Computed properties of InGa2BAsP3 (Cm)

InGa2BAsP3 was modelled from InGa2BAs4 (Cm; itself made from GaAs by substitution) by replacing 75% of the As by P in an ordered pattern.

The geometry is from r2SCAN (our DFT code, 500 eV cutoff) under symmetry constraints. Values from the hybrid HSE06 (our DFT code) and PBEsol (our DFT code) follow a separate relaxation.

Computing times, on virtual CPUs of a shared AMD EPYC server
Method | k-points | One run
r2SCAN (our DFT code) | 7×7×4 | 92 s on 1 CPU
PBEsol (our DFT code) | 7×7×4 | 60 s on 1 CPU
MS1 (VASP) | 7×7×4 | not given
HSE06 (our DFT code) | 4×4×3 | 84 s on 1 CPU
HSEsol+SOC (our DFT code) | 4×4×3 | 3.2 min on 8 CPUs
One run is the wall time to compute the 8-atom cell from scratch, at fixed geometry with those k-points, plus any analysis of its bands, orbitals and charges, which differs between methods. Semilocal runs correct the energies, forces and stresses of HSE06 (our DFT code) and HSEsol+SOC (our DFT code) for a coarse k-mesh, and a single run's time leaves them out.

The formation energy's elemental references include orthorhombic P. The HSE06 k-mesh is coarse, which can put its gap about 0.05 eV off.

The crystal is monoclinic (Cm). Its primitive cell in extended XYZ format, in Å:
8
Lattice="6.3909 -1.8945 0.031 6.3909 1.8945 0.031 -1.1297 0 6.5293" pbc="T T T"
B 9.23 0 1.682
Ga 0.046 0 0.055
Ga 2.415 0 4.921
P 8.362 0 3.526
P 4.707 0 5.445
P 2.355 0 0.608
As 11.286 0 1.939
In 5.858 0 3.277

Property | Method and value
Band gap (eV) | r2SCAN gives 0.52, HSE06 gives 0.94, PBEsol gives 0.20
Formation energy (eV/atom) | r2SCAN gives −0.217, HSE06 gives −0.199, PBEsol gives −0.115
Volume per atom (Å³) | r2SCAN gives 19.78, HSE06 gives 19.77, PBEsol gives 19.52
Bulk modulus (GPa) | PBEsol gives 84

In r2SCAN the gap is direct; the valence edge is mainly As p and P p.

At 0 K, r2SCAN finds no imaginary vibration at the zone centre. Its r2SCAN energy of mixing from InGa2BAs4 and InGa2BP4 in the Cm structure is +33 meV/atom.